Computed properties of Ba2SrNa (Pmmm)

Ba2SrNa was modelled from Ba2SrCa (Pmmm) by replacing Ca by Na.

Structure relaxed by PBEsol in our DFT code. Relaxed separately: the hybrid HSE06 (VASP).

Computing times, on virtual CPUs of a shared AMD EPYC server
Method | k-points | One run
PBEsol (our DFT code) | 8×6×6 | 27 s on 1 CPU
r2SCAN (our DFT code) | 8×6×6 | 66 s on 1 CPU
TM (VASP) | 8×6×6 | not given
HSE06 (VASP) | 8×6×6 | not given
One run is the wall time to compute the 4-atom cell from scratch, at fixed geometry with those k-points, plus any analysis of its bands, orbitals and charges, which differs between methods. HSE06 (VASP) takes its exact exchange from every second k-point along each axis.

The plasma energy is the unscreened one, from the bands' slopes on the Fermi surface, which was sampled on a fine grid of its own, and not on the k-mesh. It is not the plasmon's energy, which is shifted by transitions between bands. Among metals that have been measured, Drude fits to optical data mostly come within 10% of such values for simple and noble metals. They are up to about 40% lower for transition metals and their compounds, and lower still for strongly correlated ones. The mean over directions is a root mean square. The resistivity is only the part that phonons cause in a perfect, ordered crystal, by the Boltzmann equation with harmonic phonons and no thermal expansion. In tests, half of 74 compounds measured 1.1 to 2 times r2SCAN's value, or 1.2 to 2.1 times PBEsol's, in part from their defects. A quarter measured more, carbides often several times as much, and a few about a third less than was computed. The mean over directions is the inverse of the mean conductivity, and is near a polycrystal's value. HSE06 tends to make a metal's bands too wide and its moments too large, so a GGA is often nearer to measurement.

Method | Formation energy (eV/atom) | Volume per atom (Å³) | Resistivity from phonons at 300 K (mean over directions), in μΩ cm | Drude plasma energy (mean over directions), in eV
PBEsol | 0.043 | 51.86 | 48.2 | 2.58
HSE06 | 0.038 | 58.54 | n/a | n/a

It has no band gap in PBEsol. It has none in HSE06 either. Local-orbital LDA in the program SIESTA disagrees on the volume per atom, giving 45.48 Å³. The hybrid HSE06 in our DFT code has no result, as it relaxes the parent to another structure.

At 0 K, PBEsol finds no imaginary vibration in a supercell of 48 atoms, though r2SCAN in our DFT code finds an imaginary vibration in a supercell of 32 atoms, which may only come from too few k-points. In PBEsol it is unstable against its elements.

The crystal is orthorhombic (Pmmm). Its primitive cell in JSON:
{"lattice_angstrom": [[4.7073, 0.0, 0.0], [0.0, 6.6162, 0.0], [0.0, 0.0, 6.6602]], "species": ["Na", "Sr", "Ba", "Ba"], "fractional": [[0.0, 0.5, 0.5], [0.5, 0.5, 0.0], [0.0, 0.0, 0.0], [0.5, 0.0, 0.5]]}